Relaxed structures: TiMnCoGe

Films of TiMnCoGe with (110) faces were cut to different thicknesses. Each has the bulk's composition, and bare surfaces. The in-plane lattice was held at the bulk's, and all atoms relaxed.

The (110) surface of TiMnCoGe (F-43m), 4.1 Å film, spin-polarized, relaxed in PBEsol (GPAW):
8
Lattice="5.755 0 0 0 4.0694 0 0 0 15.0304" pbc="T T F"
Ge 0.032 2.035 6.38
Ti 2.802 2.035 6.421
Mn 4.475 0 6.566
Co 1.324 0 6.684
Co 4.201 2.035 8.347
Mn 1.597 2.035 8.465
Ti 5.68 0 8.61
Ge 2.91 0 8.65

The (110) surface of TiMnCoGe (F-43m), 6.1 Å film, spin-polarized, relaxed in PBEsol (GPAW):
12
Lattice="5.755 0 0 0 4.0694 0 0 0 17.0607" pbc="T T F"
Mn 4.388 0 6.412
Ge 0.041 2.035 6.396
Ti 2.789 2.035 6.468
Co 1.395 0 6.64
Ge 2.901 0 8.53
Ti 5.739 0 8.53
Mn 1.491 2.035 8.53
Co 4.294 2.035 8.53
Co 1.395 0 10.421
Mn 4.388 0 10.649
Ti 2.789 2.035 10.593
Ge 0.041 2.035 10.665

The (110) surface of TiMnCoGe (F-43m), 8.1 Å film, spin-polarized, relaxed in PBEsol (GPAW):
16
Lattice="5.755 0 0 0 4.0694 0 0 0 19.0911" pbc="T T F"
Mn 4.389 0 6.422
Ge 0.032 2.035 6.387
Ti 2.782 2.035 6.444
Co 1.385 0 6.63
Ge 2.893 0 8.523
Mn 1.467 2.035 8.496
Co 4.308 2.035 8.498
Ti 0.011 0 8.563
Ti 2.889 2.035 10.528
Co 1.43 0 10.593
Mn 4.344 0 10.595
Ge 0.015 2.035 10.568
Co 4.262 2.035 12.461
Ti 5.659 0 12.647
Ge 2.909 0 12.704
Mn 1.511 2.035 12.669
